Relaxed structures: FeCo2Ga

In FeCo2Ga, one Fe atom in 8 was replaced by Be, Sc or Rh. All runs used one cell of 32 atoms, in which the atoms and the lattice relaxed.

Be substituting for Fe in FeCo2Ga (Fm-3m), 1 in 8, spin-polarized, relaxed in PBEsol:
{"group": "Fm-3m", "cell": {"a": 11.223}, "sites": [["Be", "4a", 0, 0, 0], ["Co", "32f", 0.1241, 0.1241, 0.1241], ["Co", "32f", 0.1248, 0.1248, 0.3752], ["Fe", "4b", 0, 0, 0.5], ["Fe", "24d", 0, 0.25, 0.25], ["Ga", "8c", 0.25, 0.25, 0.25], ["Ga", "24e", 0, 0, 0.2489]]}

Sc substituting for Fe in FeCo2Ga (Fm-3m), 1 in 8, spin-polarized, relaxed in PBEsol:
{"group": "Fm-3m", "cell": {"a": 11.333}, "sites": [["Co", "32f", 0.125, 0.125, 0.375], ["Co", "32f", 0.1286, 0.1286, 0.1286], ["Fe", "4b", 0, 0, 0.5], ["Fe", "24d", 0, 0.25, 0.25], ["Ga", "8c", 0.25, 0.25, 0.25], ["Ga", "24e", 0, 0, 0.2509], ["Sc", "4a", 0, 0, 0]]}

Rh substituting for Fe in FeCo2Ga (Fm-3m), 1 in 8, spin-polarized, relaxed in PBEsol:
{"group": "Fm-3m", "cell": {"a": 11.304}, "sites": [["Co", "32f", 0.1246, 0.1246, 0.3754], ["Co", "32f", 0.1275, 0.1275, 0.1275], ["Fe", "4b", 0, 0, 0.5], ["Fe", "24d", 0, 0.25, 0.25], ["Ga", "8c", 0.25, 0.25, 0.25], ["Ga", "24e", 0, 0, 0.2488], ["Rh", "4a", 0, 0, 0]]}
